Relaxed structures: Sn2Ge13Si

One point defect at a time was put into Sn2Ge13Si: Sn-on-Ge antisite (site 9 of 13); Si-on-Ge antisite (site 12 of 13). The perfect cell has 48 atoms. Its lattice was held, and the atoms relaxed.

Sn2Ge13Si (P3m1), relaxed in AM05 (VASP):
{"group": "P3m1", "cell": {"a": 4.094, "c": 26.875}, "sites": [["Ge", "1a", 0, 0, 0.0521], ["Ge", "1a", 0, 0, 0.2038], ["Ge", "1a", 0, 0, 0.2958], ["Ge", "1a", 0, 0, 0.4437], ["Ge", "1a", 0, 0, 0.5349], ["Ge", "1a", 0, 0, 0.7019], ["Ge", "1a", 0, 0, 0.9603], ["Ge", "1b", "1/3", "2/3", 0.4139], ["Ge", "1b", "1/3", "2/3", 0.8385], ["Ge", "1b", "1/3", "2/3", 0.9306], ["Ge", "1c", "2/3", "1/3", 0.0815], ["Ge", "1c", "2/3", "1/3", 0.1743], ["Ge", "1c", "2/3", "1/3", 0.6721], ["Si", "1b", "1/3", "2/3", 0.3232], ["Sn", "1a", 0, 0, 0.8003], ["Sn", "1c", "2/3", "1/3", 0.573]]}

A neutral Sn-on-Ge antisite (site 9 of 13) in Sn2Ge13Si (P3m1), 48-atom cell, relaxed in r2SCAN (VASP):
{"group": "P31m", "cell": {"a": 7.057, "c": 26.796}, "sites": [["Ge", "1a", 0, 0, 0.2037], ["Ge", "1a", 0, 0, 0.2957], ["Ge", "1a", 0, 0, 0.4444], ["Ge", "1a", 0, 0, 0.535], ["Ge", "1a", 0, 0, 0.7017], ["Ge", "1a", 0, 0, 0.9553], ["Ge", "2b", "1/3", "2/3", 0.0518], ["Ge", "2b", "1/3", "2/3", 0.206], ["Ge", "2b", "1/3", "2/3", 0.2972], ["Ge", "2b", "1/3", "2/3", 0.4443], ["Ge", "2b", "1/3", "2/3", 0.5351], ["Ge", "2b", "1/3", "2/3", 0.7007], ["Ge", "2b", "1/3", "2/3", 0.9598], ["Ge", "3c", 0, 0.3327, 0.6715], ["Ge", "3c", 0, 0.3369, 0.1758], ["Ge", "3c", 0, 0.3507, 0.0836], ["Ge", "3c", 0, 0.6643, 0.8371], ["Ge", "3c", 0, 0.6644, 0.9287], ["Ge", "3c", 0, 0.6671, 0.4146], ["Si", "3c", 0, 0.6674, 0.3242], ["Sn", "1a", 0, 0, 0.0521], ["Sn", "1a", 0, 0, 0.8002], ["Sn", "2b", "1/3", "2/3", 0.7987], ["Sn", "3c", 0, 0.3331, 0.5727]]}

A neutral Sn-on-Ge antisite (site 9 of 13) in Sn2Ge13Si (P3m1), 48-atom cell, relaxed in PBEsol (GPAW):
{"group": "P31m", "cell": {"a": 7.065, "c": 26.778}, "sites": [["Ge", "1a", 0, 0, 0.2035], ["Ge", "1a", 0, 0, 0.2957], ["Ge", "1a", 0, 0, 0.4443], ["Ge", "1a", 0, 0, 0.5352], ["Ge", "1a", 0, 0, 0.7019], ["Ge", "1a", 0, 0, 0.9553], ["Ge", "2b", "1/3", "2/3", 0.0517], ["Ge", "2b", "1/3", "2/3", 0.2058], ["Ge", "2b", "1/3", "2/3", 0.2972], ["Ge", "2b", "1/3", "2/3", 0.4441], ["Ge", "2b", "1/3", "2/3", 0.5352], ["Ge", "2b", "1/3", "2/3", 0.7007], ["Ge", "2b", "1/3", "2/3", 0.9597], ["Ge", "3c", 0, 0.3326, 0.6717], ["Ge", "3c", 0, 0.3366, 0.1757], ["Ge", "3c", 0, 0.3502, 0.0834], ["Ge", "3c", 0, 0.6642, 0.837], ["Ge", "3c", 0, 0.6643, 0.929], ["Ge", "3c", 0, 0.6672, 0.4147], ["Si", "3c", 0, 0.6675, 0.324], ["Sn", "1a", 0, 0, 0.0522], ["Sn", "1a", 0, 0, 0.8002], ["Sn", "2b", "1/3", "2/3", 0.7985], ["Sn", "3c", 0, 0.3332, 0.573]]}

A neutral Si-on-Ge antisite (site 12 of 13) in Sn2Ge13Si (P3m1), 48-atom cell, relaxed in r2SCAN (VASP):
{"group": "P31m", "cell": {"a": 7.057, "c": 26.796}, "sites": [["Ge", "1a", 0, 0, 0.1724], ["Ge", "1a", 0, 0, 0.6722], ["Ge", "2b", "1/3", "2/3", 0.0815], ["Ge", "2b", "1/3", "2/3", 0.174], ["Ge", "2b", "1/3", "2/3", 0.6722], ["Ge", "3c", 0, 0.3335, 0.4138], ["Ge", "3c", 0, 0.3336, 0.9309], ["Ge", "3c", 0, 0.3336, 0.8389], ["Ge", "3c", 0, 0.6667, 0.535], ["Ge", "3c", 0, 0.6667, 0.444], ["Ge", "3c", 0, 0.6667, 0.7021], ["Ge", "3c", 0, 0.6672, 0.2951], ["Ge", "3c", 0, 0.6673, 0.9608], ["Ge", "3c", 0, 0.6674, 0.2032], ["Ge", "3c", 0, 0.6721, 0.0524], ["Si", "1a", 0, 0, 0.0814], ["Si", "3c", 0, 0.3336, 0.3231], ["Sn", "1a", 0, 0, 0.573], ["Sn", "2b", "1/3", "2/3", 0.573], ["Sn", "3c", 0, 0.6669, 0.8006]]}

A neutral Si-on-Ge antisite (site 12 of 13) in Sn2Ge13Si (P3m1), 48-atom cell, relaxed in PBEsol (GPAW):
{"group": "P31m", "cell": {"a": 7.065, "c": 26.778}, "sites": [["Ge", "1a", 0, 0, 0.1725], ["Ge", "1a", 0, 0, 0.6722], ["Ge", "2b", "1/3", "2/3", 0.0815], ["Ge", "2b", "1/3", "2/3", 0.1741], ["Ge", "2b", "1/3", "2/3", 0.6723], ["Ge", "3c", 0, 0.3335, 0.4138], ["Ge", "3c", 0, 0.3337, 0.931], ["Ge", "3c", 0, 0.3337, 0.8388], ["Ge", "3c", 0, 0.6667, 0.535], ["Ge", "3c", 0, 0.6667, 0.7021], ["Ge", "3c", 0, 0.6667, 0.4437], ["Ge", "3c", 0, 0.6672, 0.2953], ["Ge", "3c", 0, 0.6673, 0.9607], ["Ge", "3c", 0, 0.6674, 0.2033], ["Ge", "3c", 0, 0.6719, 0.0525], ["Si", "1a", 0, 0, 0.0814], ["Si", "3c", 0, 0.3336, 0.3229], ["Sn", "1a", 0, 0, 0.5732], ["Sn", "2b", "1/3", "2/3", 0.5732], ["Sn", "3c", 0, 0.6669, 0.8004]]}

A neutral Si-on-Ge antisite (site 12 of 13) in Sn2Ge13Si (P3m1), 48-atom cell, relaxed in AM05 (VASP):
{"group": "P31m", "cell": {"a": 7.091, "c": 26.875}, "sites": [["Ge", "1a", 0, 0, 0.1725], ["Ge", "1a", 0, 0, 0.6721], ["Ge", "2b", "1/3", "2/3", 0.0816], ["Ge", "2b", "1/3", "2/3", 0.1742], ["Ge", "2b", "1/3", "2/3", 0.6722], ["Ge", "3c", 0, 0.3335, 0.4136], ["Ge", "3c", 0, 0.3337, 0.9311], ["Ge", "3c", 0, 0.3337, 0.8389], ["Ge", "3c", 0, 0.6667, 0.5348], ["Ge", "3c", 0, 0.6667, 0.4435], ["Ge", "3c", 0, 0.6668, 0.7021], ["Ge", "3c", 0, 0.6672, 0.2954], ["Ge", "3c", 0, 0.6674, 0.9608], ["Ge", "3c", 0, 0.6674, 0.2034], ["Ge", "3c", 0, 0.6723, 0.0527], ["Si", "1a", 0, 0, 0.0815], ["Si", "3c", 0, 0.3336, 0.3229], ["Sn", "1a", 0, 0, 0.573], ["Sn", "2b", "1/3", "2/3", 0.573], ["Sn", "3c", 0, 0.6669, 0.8006]]}
